In3AlNSb3 (Pmm2)

In3AlNSb3 was modelled from In3AlAsSb3 (Pmm2; itself made from InSb by substitution) by replacing As by N.

Method
We optimised the atoms and lattice with plane-wave PBE in VASP, keeping the symmetry. For comparison we relaxed it with the machine-learned potential PET-OMAD-S.

Computing times, on virtual CPUs of a shared server
Method | k-points | One run
PBE (VASP) | 8×8×3 | 4.9 min on 2 CPUs
PET-OMAD-S | n/a | under 1 s on 1 CPU
One run is the wall time to compute the 8-atom cell from scratch, at fixed geometry with those k-points, plus any analysis of its bands, orbitals and charges, which differs between methods.

The density of states is a broadened average over interpolated bands, and can be 20% or more from the value at the Fermi level itself.

Structure
data_In3AlNSb3
_symmetry_space_group_name_H-M 'Pmm2'
_symmetry_Int_Tables_number 25
_cell_length_a 4.302
_cell_length_b 4.356
_cell_length_c 12.278
_cell_angle_alpha 90
_cell_angle_beta 90
_cell_angle_gamma 90
loop_
_atom_site_label
_atom_site_fract_x
_atom_site_fract_y
_atom_site_fract_z
Al1 0 0 0.4828
N1 0 0.5 0.1291
In1 0 0 0.0526
In2 0.5 0.5 0.7597
In3 0.5 0.5 0.2081
Sb1 0 0.5 0.6103
Sb2 0.5 0 0.3552
Sb3 0.5 0 0.9021

Properties
Property | Method and value
Formation energy (eV/atom) | PBE gives 0.124, PET-OMAD-S gives 0.116
Volume per atom (Å³) | PBE gives 28.76, PET-OMAD-S gives 27.34
Bulk modulus (GPa) | PET-OMAD-S gives 57
Density of states at E_F (states/eV per atom) | PBE gives 0.21

It has no band gap in PBE.

Stability
At 0 K, PET-OMAD-S finds no imaginary vibration in a supercell of 32 atoms. In PBE it is unstable against its elements.